Relaxed structures: Hf2Nb3

Films of Hf2Nb3 with (010) faces were cut to different thicknesses. Each has the bulk's composition, and bare surfaces. Indices refer to the conventional cell of the ordered crystal (Fmmm). On the cubic axes of the simpler crystal in which Nb and Hf aren't told apart, (010) is of the type {110}. The in-plane lattice was held at the bulk's, and all atoms relaxed.

The (010) surface of Hf2Nb3 (Fmmm), 4.9 Å film, relaxed in PBE (Quantum ESPRESSO):
10
Lattice="11.91 -0.0005 0 -0.4805 3.3494 0 0 0 15.4616" pbc="T T F"
Hf 2.434 0.349 6.522
Hf 8.995 3 6.522
Nb 6.886 0.988 6.632
Nb 4.544 2.361 6.632
Nb -0.24 1.675 6.77
Nb 0 0 8.691
Nb 4.784 0.686 8.829
Nb 6.645 2.663 8.829
Hf 9.236 1.325 8.94
Hf 2.194 2.024 8.94

The (010) surface of Hf2Nb3 (Fmmm), 7.4 Å film, relaxed in PBE (Quantum ESPRESSO):
15
Lattice="11.91 -0.0005 0 -0.4805 3.3494 0 0 0 17.9232" pbc="T T F"
Hf 2.386 0.342 6.462
Hf 9.043 3.007 6.462
Nb 6.911 0.991 6.726
Nb 4.519 2.357 6.726
Nb -0.24 1.675 6.825
Nb 0 0 8.962
Nb 4.699 0.674 8.962
Hf 9.33 1.339 8.962
Hf 2.099 2.01 8.962
Nb 6.73 2.675 8.962
Nb -0.24 1.675 11.098
Nb 6.911 0.991 11.197
Nb 4.519 2.357 11.197
Hf 2.386 0.342 11.461
Hf 9.043 3.007 11.461

The (010) surface of Hf2Nb3 (Fmmm), 9.8 Å film, relaxed in PBE (Quantum ESPRESSO):
20
Lattice="11.91 -0.0005 0 -0.4805 3.3494 0 0 0 20.3848" pbc="T T F"
Hf 2.414 0.346 6.394
Hf 9.016 3.003 6.394
Nb 6.901 0.99 6.764
Nb 4.529 2.359 6.764
Nb -0.24 1.675 6.954
Hf 9.298 1.334 8.887
Hf 2.132 2.015 8.887
Nb 0 0 8.988
Nb 4.733 0.679 9.007
Nb 6.697 2.67 9.007
Nb 6.937 0.995 11.378
Nb -0.24 1.675 11.397
Nb 4.493 2.354 11.378
Hf 2.372 0.34 11.497
Hf 9.057 3.009 11.497
Nb 0 0 13.43
Nb 4.769 0.684 13.621
Nb 6.66 2.665 13.621
Hf 9.256 1.328 13.991
Hf 2.174 2.021 13.991
